Relaxed structures: Sc9Ga3O2

In Sc9Ga3O2, one Ga atom in 6 (site 2 of 2) was replaced by Al, Zn or Pb. All runs used one cell of 28 atoms, in which the atoms and the lattice relaxed.

Sc9Ga3O2 (P-3m1), relaxed in r2SCAN:
{"group": "P-3m1", "cell": {"a": 6.159, "c": 7.562}, "sites": [["Ga", "1a", 0, 0, 0], ["Ga", "2d", "1/3", "2/3", 0.6665], ["O", "2d", "1/3", "2/3", 0.1619], ["Sc", "3e", 0, 0.5, 0], ["Sc", "6i", 0.167, 0.334, 0.3329]]}

Sc9Ga3O2 (P-3m1), relaxed in PBEsol:
{"group": "P-3m1", "cell": {"a": 6.104, "c": 7.488}, "sites": [["Ga", "1a", 0, 0, 0], ["Ga", "2d", "1/3", "2/3", 0.6668], ["O", "2d", "1/3", "2/3", 0.1628], ["Sc", "3e", 0, 0.5, 0], ["Sc", "6i", 0.1672, 0.3343, 0.333]]}

Sc9Ga3O2 (P-3m1), relaxed in r2SCAN+SOC:
{"group": "P-3m1", "cell": {"a": 6.159, "c": 7.562}, "sites": [["Ga", "1a", 0, 0, 0], ["Ga", "2d", "1/3", "2/3", 0.6665], ["O", "2d", "1/3", "2/3", 0.1619], ["Sc", "3e", 0, 0.5, 0], ["Sc", "6i", 0.167, 0.334, 0.3329]]}

Sc9Ga3O2 (P-3m1), relaxed in HSE06:
{"group": "P-3m1", "cell": {"a": 6.162, "c": 7.592}, "sites": [["Ga", "1a", 0, 0, 0], ["Ga", "2d", "1/3", "2/3", 0.3325], ["O", "2d", "1/3", "2/3", 0.8393], ["Sc", "3e", 0, 0.5, 0], ["Sc", "6i", 0.1675, 0.335, 0.6672]]}

Sc9Ga3O2 (P-3m1), relaxed in HSE03:
{"group": "P-3m1", "cell": {"a": 6.17, "c": 7.586}, "sites": [["Ga", "1a", 0, 0, 0], ["Ga", "2d", "1/3", "2/3", 0.6671], ["O", "2d", "1/3", "2/3", 0.1611], ["Sc", "3e", 0, 0.5, 0], ["Sc", "6i", 0.1674, 0.3347, 0.3327]]}

Al substituting for Ga (site 2 of 2) in Sc9Ga3O2 (P-3m1), 1 in 6, relaxed in r2SCAN:
28
Lattice="6.1684 0 0 -3.0842 5.342 0 0 0 15.154" pbc="T T T"
O 0 3.561 1.212
Sc 0 1.787 2.514
Ga 3.084 1.781 2.515
Sc -1.537 4.448 2.514
Sc 1.537 4.448 2.514
Al 0 3.561 5.044
Sc 1.546 0.893 5.058
Sc 4.622 0.893 5.058
Sc 3.084 3.556 5.058
O 3.084 1.781 6.363
Ga 0 0 7.59
Sc -1.54 2.672 7.586
Sc 1.54 2.672 7.586
Sc 0 5.34 7.586
O 0 3.561 8.816
Sc 0 1.785 10.104
Ga 3.084 1.781 10.114
Sc -1.539 4.45 10.104
Sc 1.539 4.45 10.104
Sc 1.546 0.892 12.631
Sc 4.623 0.892 12.631
Ga 0 3.561 12.625
Sc 3.084 3.557 12.631
O 3.084 1.781 13.924
Ga 0 0 15.144
Sc 3.084 0 15.147
Sc -1.542 2.671 15.147
Sc 1.542 2.671 15.147

Al substituting for Ga (site 2 of 2) in Sc9Ga3O2 (P-3m1), 1 in 6, relaxed in PBEsol:
28
Lattice="6.1141 0 0 -3.057 5.2949 0 0 0 15.0051" pbc="T T T"
O 0 3.53 1.208
Sc 0 1.77 2.485
Ga 3.057 1.765 2.489
Sc -1.524 4.41 2.485
Sc 1.524 4.41 2.485
Sc 1.534 0.886 5.007
Sc 4.58 0.886 5.007
Al 0 3.53 4.997
Sc 3.057 3.523 5.007
O 3.057 1.765 6.293
Ga 0 0 7.513
Sc 3.057 0.001 7.515
Sc 1.529 2.647 7.515
Sc 4.585 2.647 7.515
O 0 3.53 8.736
Sc 0 1.771 10.006
Ga 3.057 1.765 10.011
Sc -1.524 4.41 10.006
Sc 1.524 4.41 10.006
Sc 1.533 0.885 12.507
Sc 4.581 0.885 12.507
Ga 0 3.53 12.503
Sc 3.057 3.524 12.507
O 3.057 1.765 13.78
Ga 0 0 14.996
Sc 3.057 0 14.997
Sc -1.529 2.647 14.997
Sc 1.529 2.647 14.997

Al substituting for Ga (site 2 of 2) in Sc9Ga3O2 (P-3m1), 1 in 6, relaxed in r2SCAN+SOC:
28
Lattice="6.168 0 0 -3.084 5.3417 0 0 0 15.153" pbc="T T T"
O 0 3.561 1.211
Sc 0 1.787 2.513
Ga 3.084 1.781 2.515
Sc -1.536 4.448 2.513
Sc 1.536 4.448 2.513
Al 0 3.561 5.043
Sc 1.546 0.893 5.058
Sc 4.622 0.893 5.058
Sc 3.084 3.556 5.058
O 3.084 1.781 6.363
Ga 0 0 7.589
Sc -1.54 2.672 7.585
Sc 1.54 2.672 7.585
Sc 0 5.34 7.585
O 0 3.561 8.816
Sc 0 1.785 10.104
Ga 3.084 1.781 10.113
Sc -1.538 4.449 10.104
Sc 1.538 4.449 10.104
Sc 1.546 0.892 12.63
Sc 4.622 0.892 12.63
Ga 0 3.561 12.624
Sc 3.084 3.557 12.63
O 3.084 1.781 13.923
Ga 0 0 15.143
Sc 3.084 0 15.146
Sc -1.542 2.671 15.146
Sc 1.542 2.671 15.146

Al substituting for Ga (site 2 of 2) in Sc9Ga3O2 (P-3m1), 1 in 6, relaxed in HSE06:
28
Lattice="6.1698 0 0 -3.0849 5.3432 0 0 0 15.2098" pbc="T T T"
O 0 3.562 1.206
Sc 0 1.798 2.53
Ga 3.085 1.781 2.515
Sc -1.528 4.444 2.53
Sc 1.528 4.444 2.53
Sc 1.547 0.893 5.082
Sc 4.623 0.893 5.082
Al 0 3.562 5.066
Sc 3.085 3.557 5.082
O 3.085 1.781 6.392
Ga 0 0 7.618
Sc -1.537 2.675 7.608
Sc 1.537 2.675 7.608
Sc 0 5.337 7.608
O 0 3.562 8.842
Sc 0 1.789 10.137
Ga 3.085 1.781 10.144
Sc -1.535 4.449 10.137
Sc 1.535 4.449 10.137
Sc 1.553 0.896 12.675
Sc 4.617 0.896 12.675
Ga 0 3.562 12.679
Sc 3.085 3.55 12.675
O 3.085 1.781 13.987
Ga 0 0 15.2
Sc 3.085 0 15.203
Sc -1.542 2.672 15.203
Sc 1.542 2.672 15.203

Al substituting for Ga (site 2 of 2) in Sc9Ga3O2 (P-3m1), 1 in 6, relaxed in HSE03:
28
Lattice="6.1784 0 0 -3.0892 5.3506 0 0 0 15.1984" pbc="T T T"
O 0 3.567 1.21
Sc 0 1.796 2.524
Ga 3.089 1.784 2.518
Sc -1.534 4.453 2.524
Sc 1.534 4.453 2.524
Sc 1.55 0.895 5.076
Sc 4.628 0.895 5.076
Al 0 3.567 5.062
Sc 3.089 3.561 5.076
O 3.089 1.784 6.386
Ga 0 0 7.612
Sc -1.541 2.677 7.604
Sc 1.541 2.677 7.604
Sc 0 5.347 7.604
O 0 3.567 8.836
Sc 0 1.791 10.131
Ga 3.089 1.784 10.138
Sc -1.538 4.455 10.131
Sc 1.538 4.455 10.131
Sc 1.552 0.896 12.669
Sc 4.626 0.896 12.669
Ga 0 3.567 12.666
Sc 3.089 3.559 12.669
O 3.089 1.784 13.972
Ga 0 0 15.189
Sc 3.089 0 15.192
Sc -1.544 2.675 15.192
Sc 1.544 2.675 15.192

Zn substituting for Ga (site 2 of 2) in Sc9Ga3O2 (P-3m1), 1 in 6, relaxed in r2SCAN:
28
Lattice="6.1609 0 0 -3.0804 5.3355 0 0 0 15.1192" pbc="T T T"
Ga 0 0 0.006
Sc 3.08 0.001 0
Sc 1.541 2.667 0
Sc 4.62 2.667 0
O 0 3.557 1.23
Sc 0 1.783 2.51
Ga 3.08 1.778 2.53
Sc -1.536 4.444 2.51
Sc 1.536 4.444 2.51
Sc 1.547 0.893 5.045
Sc 4.614 0.893 5.045
Sc 3.08 3.549 5.045
Zn 0 3.557 5.039
O 3.08 1.778 6.328
Ga 0 0 7.554
Sc 3.08 0 7.56
Sc -1.54 2.668 7.56
Sc 1.54 2.668 7.56
O 0 3.557 8.783
Sc 0 1.783 10.078
Ga 3.08 1.778 10.074
Sc -1.537 4.444 10.078
Sc 1.537 4.444 10.078
Sc 1.543 0.891 12.605
Sc 4.618 0.891 12.605
Ga 0 3.557 12.599
Sc 3.08 3.553 12.605
O 3.08 1.778 13.895

Zn substituting for Ga (site 2 of 2) in Sc9Ga3O2 (P-3m1), 1 in 6, relaxed in PBEsol:
28
Lattice="6.1062 0 0 -3.0531 5.2881 0 0 0 14.9687" pbc="T T T"
Ga 0 0 0.007
Sc 3.053 0 0
Sc -1.527 2.644 0
Sc 1.527 2.644 0
O 0 3.525 1.225
Sc 0 1.768 2.486
Ga 3.053 1.763 2.503
Sc -1.522 4.404 2.486
Sc 1.522 4.404 2.486
Sc 1.534 0.885 4.996
Sc 4.573 0.885 4.996
Zn 0 3.525 4.989
Sc 3.053 3.517 4.996
O 3.053 1.763 6.258
Ga 0 0 7.478
Sc 3.053 0.001 7.486
Sc 1.527 2.644 7.486
Sc 4.579 2.644 7.486
O 0 3.525 8.703
Sc 0 1.768 9.977
Ga 3.053 1.763 9.97
Sc -1.522 4.404 9.977
Sc 1.522 4.404 9.977
Sc 1.531 0.884 12.478
Sc 4.575 0.884 12.478
Ga 0 3.525 12.477
Sc 3.053 3.52 12.478
O 3.053 1.763 13.749

Zn substituting for Ga (site 2 of 2) in Sc9Ga3O2 (P-3m1), 1 in 6, relaxed in r2SCAN+SOC:
28
Lattice="6.1605 0 0 -3.0802 5.3351 0 0 0 15.1182" pbc="T T T"
Ga 0 0 0.006
Sc 3.08 0.001 0
Sc 1.541 2.667 0
Sc 4.62 2.667 0
O 0 3.557 1.23
Sc 0 1.783 2.51
Ga 3.08 1.778 2.53
Sc -1.536 4.444 2.51
Sc 1.536 4.444 2.51
Sc 1.547 0.893 5.044
Sc 4.613 0.893 5.044
Sc 3.08 3.549 5.044
Zn 0 3.557 5.038
O 3.08 1.778 6.327
Ga 0 0 7.554
Sc 3.08 0 7.56
Sc -1.54 2.667 7.56
Sc 1.54 2.667 7.56
O 0 3.557 8.782
Sc 0 1.783 10.077
Ga 3.08 1.778 10.074
Sc -1.537 4.444 10.077
Sc 1.537 4.444 10.077
Sc 1.543 0.891 12.604
Sc 4.617 0.891 12.604
Ga 0 3.557 12.598
Sc 3.08 3.553 12.604
O 3.08 1.778 13.894

Zn substituting for Ga (site 2 of 2) in Sc9Ga3O2 (P-3m1), 1 in 6, relaxed in HSE06:
28
Lattice="6.1686 0 0 -3.0843 5.3421 0 0 0 15.1654" pbc="T T T"
Ga 0 0 0.005
Sc 3.084 0.003 0.001
Sc 1.545 2.669 0.001
Sc 4.624 2.669 0.001
O 0 3.561 1.229
Sc 0 1.787 2.509
Ga 3.084 1.781 2.535
Sc -1.537 4.449 2.509
Sc 1.537 4.449 2.509
Sc 1.557 0.899 5.059
Sc 4.612 0.899 5.059
Sc 3.084 3.545 5.059
Zn 0 3.561 5.056
O 3.084 1.781 6.354
Ga 0 0 7.577
Sc 3.084 0.003 7.588
Sc 1.544 2.67 7.588
Sc 4.624 2.67 7.588
O 0 3.561 8.8
Sc 0 1.791 10.11
Ga 3.084 1.781 10.098
Sc -1.533 4.447 10.11
Sc 1.533 4.447 10.11
Sc 1.548 0.894 12.648
Sc 4.62 0.894 12.648
Ga 0 3.561 12.642
Sc 3.084 3.554 12.648
O 3.084 1.781 13.942

Zn substituting for Ga (site 2 of 2) in Sc9Ga3O2 (P-3m1), 1 in 6, relaxed in HSE03:
28
Lattice="6.1753 0 0 -3.0876 5.348 0 0 0 15.1664" pbc="T T T"
Ga 0 0 0.005
Sc 3.088 0.002 -0.001
Sc 1.546 2.673 -0.001
Sc 4.63 2.673 -0.001
O 0 3.565 1.229
Sc 0 1.789 2.51
Ga 3.088 1.783 2.534
Sc -1.538 4.453 2.51
Sc 1.538 4.453 2.51
Sc 1.556 0.898 5.062
Sc 4.62 0.898 5.062
Zn 0 3.565 5.057
Sc 3.088 3.552 5.062
O 3.088 1.783 6.354
Ga 0 0 7.579
Sc 3.088 0.002 7.589
Sc 1.546 2.673 7.589
Sc 4.629 2.673 7.589
O 0 3.565 8.805
Sc 0 1.791 10.109
Ga 3.088 1.783 10.101
Sc -1.537 4.453 10.109
Sc 1.537 4.453 10.109
Sc 1.55 0.895 12.648
Sc 4.626 0.895 12.648
Ga 0 3.565 12.642
Sc 3.088 3.559 12.648
O 3.088 1.783 13.942

Pb substituting for Ga (site 2 of 2) in Sc9Ga3O2 (P-3m1), 1 in 6, relaxed in r2SCAN:
28
Lattice="6.199 0 0 -3.0995 5.3685 0 0 0 15.1718" pbc="T T T"
O 0 3.579 1.198
Sc 0 1.765 2.463
Ga 3.1 1.79 2.518
Sc -1.571 4.486 2.463
Sc 1.571 4.486 2.463
Sc 1.552 0.896 5.067
Sc 4.647 0.896 5.067
Pb 0 3.579 5.051
Sc 3.1 3.577 5.067
O 3.1 1.79 6.382
Ga 0 0 7.596
Sc 3.1 0.029 7.652
Sc 1.575 2.67 7.652
Sc 4.624 2.67 7.652
O 0 3.579 8.835
Sc 0 1.792 10.126
Ga 3.1 1.79 10.136
Sc -1.548 4.473 10.126
Sc 1.548 4.473 10.126
Sc 1.552 0.896 12.646
Sc 4.647 0.896 12.646
Ga 0 3.579 12.637
Sc 3.1 3.576 12.646
O 3.1 1.79 13.932
Sc 3.1 0 15.15
Sc -1.549 2.684 15.15
Sc 1.549 2.684 15.15
Ga 0 0 15.151

Pb substituting for Ga (site 2 of 2) in Sc9Ga3O2 (P-3m1), 1 in 6, relaxed in PBEsol:
28
Lattice="6.1422 0 0 -3.0711 5.3193 0 0 0 15.0303" pbc="T T T"
O 0 3.546 1.192
Sc 0 1.753 2.441
Sc -1.553 4.443 2.441
Sc 1.553 4.443 2.441
Ga 3.071 1.773 2.489
Sc 1.54 0.889 5.018
Sc 4.602 0.889 5.018
Pb 0 3.546 5.009
Sc 3.071 3.541 5.018
O 3.071 1.773 6.319
Ga 0 0 7.527
Sc 3.071 0.026 7.579
Sc 1.558 2.646 7.579
Sc 4.584 2.646 7.579
O 0 3.546 8.762
Sc 0 1.777 10.032
Ga 3.071 1.773 10.043
Sc -1.532 4.431 10.032
Sc 1.532 4.431 10.032
Sc 1.539 0.889 12.529
Sc 4.603 0.889 12.529
Ga 0 3.546 12.52
Sc 3.071 3.542 12.529
O 3.071 1.773 13.794
Ga 0 0 15.007
Sc 3.071 0 15.008
Sc -1.536 2.659 15.008
Sc 1.536 2.659 15.008

Pb substituting for Ga (site 2 of 2) in Sc9Ga3O2 (P-3m1), 1 in 6, relaxed in r2SCAN+SOC:
28
Lattice="6.1971 0 0 -3.0985 5.3668 0 0 0 15.1669" pbc="T T T"
O 0 3.578 1.2
Sc 0 1.764 2.464
Ga 3.099 1.789 2.519
Sc -1.571 4.485 2.464
Sc 1.571 4.485 2.464
Pb 0 3.578 5.05
Sc 1.551 0.895 5.065
Sc 4.646 0.895 5.065
Sc 3.099 3.576 5.065
O 3.099 1.789 6.378
Ga 0 0 7.592
Sc 3.099 0.029 7.649
Sc 1.575 2.669 7.649
Sc 4.622 2.669 7.649
O 0 3.578 8.83
Sc 0 1.791 10.122
Ga 3.099 1.789 10.131
Sc -1.547 4.471 10.122
Sc 1.547 4.471 10.122
Sc 1.552 0.896 12.642
Sc 4.646 0.896 12.642
Ga 0 3.578 12.634
Sc 3.099 3.575 12.642
O 3.099 1.789 13.928
Ga 0 0 15.147
Sc 3.099 0 15.146
Sc -1.549 2.684 15.146
Sc 1.549 2.684 15.146

Pb substituting for Ga (site 2 of 2) in Sc9Ga3O2 (P-3m1), 1 in 6, relaxed in HSE06:
28
Lattice="6.2028 0 0 -3.1014 5.3718 0 0 0 15.2114" pbc="T T T"
O 0 3.581 1.189
Sc 0 1.776 2.479
Ga 3.101 1.791 2.519
Sc -1.564 4.484 2.479
Sc 1.564 4.484 2.479
Sc 1.554 0.897 5.084
Sc 4.649 0.897 5.084
Pb 0 3.581 5.071
Sc 3.101 3.577 5.084
O 3.101 1.791 6.404
Ga 0 0 7.615
Sc 3.101 0.029 7.667
Sc 1.576 2.671 7.667
Sc 4.627 2.671 7.667
O 0 3.581 8.85
Sc 0 1.796 10.147
Sc -1.546 4.474 10.147
Sc 1.546 4.474 10.147
Ga 3.101 1.791 10.154
Sc 1.558 0.9 12.677
Sc 4.645 0.9 12.677
Ga 0 3.581 12.676
Sc 3.101 3.573 12.677
O 3.101 1.791 13.977
Ga 0 0 15.193
Sc 3.101 0 15.19
Sc -1.551 2.686 15.19
Sc 1.551 2.686 15.19

Pb substituting for Ga (site 2 of 2) in Sc9Ga3O2 (P-3m1), 1 in 6, relaxed in HSE03:
28
Lattice="6.21 0 0 -3.105 5.378 0 0 0 15.2098" pbc="T T T"
O 0 3.585 1.193
Sc 0 1.775 2.476
Ga 3.105 1.793 2.52
Sc -1.568 4.49 2.476
Sc 1.568 4.49 2.476
Sc 1.556 0.898 5.082
Sc 4.654 0.898 5.082
Pb 0 3.585 5.069
Sc 3.105 3.581 5.082
O 3.105 1.793 6.403
Ga 0 0 7.614
Sc 3.105 0.028 7.667
Sc 1.577 2.675 7.667
Sc 4.633 2.675 7.667
O 0 3.585 8.851
Sc 0 1.798 10.147
Sc -1.548 4.479 10.147
Sc 1.548 4.479 10.147
Ga 3.105 1.793 10.156
Sc 1.558 0.9 12.678
Sc 4.652 0.9 12.678
Ga 0 3.585 12.673
Sc 3.105 3.579 12.678
O 3.105 1.793 13.974
Ga 0 0 15.19
Sc -1.552 2.689 15.188
Sc 1.552 2.689 15.188
Sc 0 5.377 15.188
